Relaxed structures: C4F6

Biaxial strain was applied to C4F6 in the (0001) plane. Positive strain is tensile. The atoms and the rest of the lattice relaxed, so that the only stress is the imposed one.

C4F6 (R-3m), relaxed in PBEsol+D3(BJ) (SIESTA):
{"group": "R-3m", "cell": {"a": 7.254, "c": 7.865}, "sites": [["C", "6c", 0, 0, 0.0785], ["C", "6c", 0, 0, 0.2661], ["F", "18h", 0.1009, 0.2017, 0.6719]]}

C4F6 (R-3m), +1% biaxial strain in the (0001) plane, relaxed in HSE06+D3 (VASP):
{"group": "R-3m", "cell": {"a": 7.83, "c": 8.021}, "sites": [["C", "6c", 0, 0, 0.0743], ["C", "6c", 0, 0, 0.2563], ["F", "18h", 0.0923, 0.1846, 0.6835]]}

C4F6 (R-3m), +1% biaxial strain in the (0001) plane, relaxed in rVV10 (our DFT code):
{"group": "R-3m", "cell": {"a": 7.684, "c": 7.968}, "sites": [["C", "6c", 0, 0, 0.0755], ["C", "6c", 0, 0, 0.2588], ["F", "18h", 0.0955, 0.191, 0.679]]}

C4F6 (R-3m), +1% biaxial strain in the (0001) plane, relaxed in r2SCAN+D3(BJ) (our DFT code):
{"group": "R-3m", "cell": {"a": 7.773, "c": 7.972}, "sites": [["C", "6c", 0, 0, 0.075], ["C", "6c", 0, 0, 0.258], ["F", "18h", 0.0929, 0.1858, 0.6813]]}

C4F6 (R-3m), +1% biaxial strain in the (0001) plane, relaxed in PBEsol+D3(BJ) (SIESTA):
{"group": "R-3m", "cell": {"a": 7.325, "c": 7.865}, "sites": [["C", "6c", 0, 0, 0.0785], ["C", "6c", 0, 0, 0.2662], ["F", "18h", 0.0999, 0.1999, 0.672]]}

C4F6 (R-3m), +2% biaxial strain in the (0001) plane, relaxed in HSE06+D3 (VASP):
{"group": "R-3m", "cell": {"a": 7.907, "c": 8.017}, "sites": [["C", "6c", 0, 0, 0.0744], ["C", "6c", 0, 0, 0.2564], ["F", "18h", 0.0914, 0.1828, 0.6833]]}

C4F6 (R-3m), +2% biaxial strain in the (0001) plane, relaxed in rVV10 (our DFT code):
{"group": "R-3m", "cell": {"a": 7.76, "c": 7.97}, "sites": [["C", "6c", 0, 0, 0.0755], ["C", "6c", 0, 0, 0.2587], ["F", "18h", 0.0946, 0.1892, 0.6792]]}

C4F6 (R-3m), +2% biaxial strain in the (0001) plane, relaxed in r2SCAN+D3(BJ) (our DFT code):
{"group": "R-3m", "cell": {"a": 7.85, "c": 7.972}, "sites": [["C", "6c", 0, 0, 0.075], ["C", "6c", 0, 0, 0.2581], ["F", "18h", 0.092, 0.184, 0.6813]]}

C4F6 (R-3m), +2% biaxial strain in the (0001) plane, relaxed in PBEsol+D3(BJ) (SIESTA):
{"group": "R-3m", "cell": {"a": 7.398, "c": 7.861}, "sites": [["C", "6c", 0, 0, 0.0786], ["C", "6c", 0, 0, 0.2663], ["F", "18h", 0.099, 0.198, 0.6719]]}

C4F6 (R-3m), +3% biaxial strain in the (0001) plane, relaxed in HSE06+D3 (VASP) (doubtful: two programs disagree under rVV10):
{"group": "R-3m", "cell": {"a": 7.985, "c": 8.014}, "sites": [["C", "6c", 0, 0, 0.0744], ["C", "6c", 0, 0, 0.2565], ["F", "18h", 0.0906, 0.1811, 0.6833]]}

C4F6 (R-3m), +3% biaxial strain in the (0001) plane, relaxed in rVV10 (our DFT code) (doubtful: two programs disagree under rVV10):
{"group": "R-3m", "cell": {"a": 7.836, "c": 7.974}, "sites": [["C", "6c", 0, 0, 0.0755], ["C", "6c", 0, 0, 0.2587], ["F", "18h", 0.0937, 0.1874, 0.6793]]}

C4F6 (R-3m), +3% biaxial strain in the (0001) plane, relaxed in r2SCAN+D3(BJ) (our DFT code) (doubtful: two programs disagree under rVV10):
{"group": "R-3m", "cell": {"a": 7.927, "c": 7.975}, "sites": [["C", "6c", 0, 0, 0.075], ["C", "6c", 0, 0, 0.258], ["F", "18h", 0.0911, 0.1822, 0.6814]]}

C4F6 (R-3m), +3% biaxial strain in the (0001) plane, relaxed in PBEsol+D3(BJ) (SIESTA):
{"group": "R-3m", "cell": {"a": 7.47, "c": 7.855}, "sites": [["C", "6c", 0, 0, 0.0786], ["C", "6c", 0, 0, 0.2666], ["F", "18h", 0.0981, 0.1962, 0.6717]]}

C4F6 (R-3m), +3% biaxial strain in the (0001) plane, other dimensions held, relaxed in HSE06+D3 (VASP):
{"group": "R-3m", "cell": {"a": 7.985, "c": 8.022}, "sites": [["C", "6c", 0, 0, 0.0743], ["C", "6c", 0, 0, 0.2563], ["F", "18h", 0.0905, 0.1811, 0.6835]]}

C4F6 (R-3m), +3% biaxial strain in the (0001) plane, other dimensions held, relaxed in rVV10 (our DFT code):
{"group": "R-3m", "cell": {"a": 7.836, "c": 7.966}, "sites": [["C", "6c", 0, 0, 0.0756], ["C", "6c", 0, 0, 0.2589], ["F", "18h", 0.0937, 0.1874, 0.679]]}

C4F6 (R-3m), +3% biaxial strain in the (0001) plane, other dimensions held, relaxed in r2SCAN+D3(BJ) (our DFT code):
{"group": "R-3m", "cell": {"a": 7.927, "c": 7.969}, "sites": [["C", "6c", 0, 0, 0.075], ["C", "6c", 0, 0, 0.2582], ["F", "18h", 0.0911, 0.1822, 0.6813]]}

C4F6 (R-3m), +3% biaxial strain in the (0001) plane, other dimensions held, relaxed in PBEsol+D3(BJ) (SIESTA):
{"group": "R-3m", "cell": {"a": 7.47, "c": 7.862}, "sites": [["C", "6c", 0, 0, 0.0786], ["C", "6c", 0, 0, 0.2664], ["F", "18h", 0.0981, 0.1962, 0.6719]]}
